Crystal record: Ti2TaCo (Ama2)

This crystal was modelled from Ti2TaIr (Ama2) by replacing Ir by Co.

Structure relaxed by r2SCAN in the program VASP. Also run on that structure: the hybrid HSE06 (VASP) and RPA@r2SCAN (VASP). Relaxed separately: PBEsol (VASP).

Computing times, on virtual CPUs of a shared AMD EPYC server
Method | k-points | One run
r2SCAN (VASP) | 7×7×7 | 4.5 min on 2 CPUs
PBEsol (VASP) | 7×7×7 | 2.7 min on 1 CPU
MGGAC (VASP) | 7×7×7 | 6.5 min on 2 CPUs
HSE06 (VASP) | 6×6×6 | 29 min on 16 CPUs
RPA@r2SCAN (VASP) | n/a | 1.8 h on 16 CPUs
One run is the wall time to compute the 8-atom cell from scratch, at fixed geometry with those k-points, plus any analysis of its bands, orbitals and charges, which differs between methods. HSE06 (VASP) takes its exact exchange from every second k-point along each axis. The RPA's time for a cell covers about twenty starts of its program, on the primitive cell and several k-meshes, which count as one run.

The properties listed below are for a state with no moment on Co. The RPA's numerical error is about 5 meV per atom in a crystal with a clear gap and 15 in one without, or at times three times that, so it doesn't resolve smaller differences. Its formation energies count from magnetic elements whose own energies can be 0.1 to 0.2 eV per atom off. HSE06 tends to make a metal's bands too wide and its moments too large, so a GGA is often nearer to measurement. The density of states is a broadened average over interpolated bands, and can be 20% or more from the value at the Fermi level itself.

The crystal is orthorhombic (Ama2). Its primitive cell in POSCAR format:
Ti2TaCo
1.0
4.915 0 0
0 3.5102 3.5053
0 -3.5102 3.5053
Ti Ta Co
4 2 2
Direct
0 0.998 0.998
0.5 0.998 0.998
0.25 0.4955 0.2479
0.75 0.2479 0.4955
0.25 0.4956 0.7475
0.75 0.7475 0.4956
0.25 0.9912 0.5045
0.75 0.5045 0.9912

Method | Formation energy (eV/atom) | Volume per atom (Å³) | Density of states at E_F (states/eV per atom)
r2SCAN | −0.069 | 15.12 | 1.10
HSE06 | n/a | n/a | 0.59
PBEsol | −0.158 | 14.72 | 1.16
RPA@r2SCAN | −0.078 | n/a | n/a

It has no band gap in r2SCAN, and the states at the Fermi level are mainly Ti d and Co d. It has none in HSE06 either.

At 0 K, the machine-learned potential SevenNet-0 finds no imaginary vibration in a supercell of 64 atoms.